Relaxed structures: Nb2C

One point defect at a time was put into Nb2C: C vacancy; Nb interstitial. The perfect cell has 24 atoms. Its lattice was held, and the atoms relaxed.

A neutral Nb interstitial in Nb2C (Pnma), 24-atom cell, relaxed in PBEsol (VASP):
25
Lattice="0 3.0711 4.9464 0 -3.0711 4.9464 10.8645 0 0" pbc="T T T"
Nb 4.911 -0.817 1.366
C 9.472 0.768 2.302
C 1.251 -0.751 2.413
C 3.924 0.768 2.456
Nb 8.695 -0.725 3.631
Nb 0.372 0.768 3.645
Nb 2.903 -0.645 3.809
Nb 5.71 0.768 3.755
Nb 2.903 2.18 3.809
Nb 4.847 -2.303 4.109
C 6.656 -0.844 4.793
C 6.656 2.38 4.793
C 3.986 0.768 5.102
Nb 7.819 0.768 5.804
Nb 7.564 -2.303 6.088
Nb 10.407 -0.78 6.081
Nb 10.407 2.316 6.081
Nb 2.215 -2.303 6.164
Nb 4.911 -0.719 6.313
Nb 2.226 0.768 6.285
C 9.518 0.768 7.285
C 1.251 -0.785 7.359
Nb 6.772 0.768 7.972
Nb 8.695 -0.81 8.577
Nb 0.378 0.768 8.572
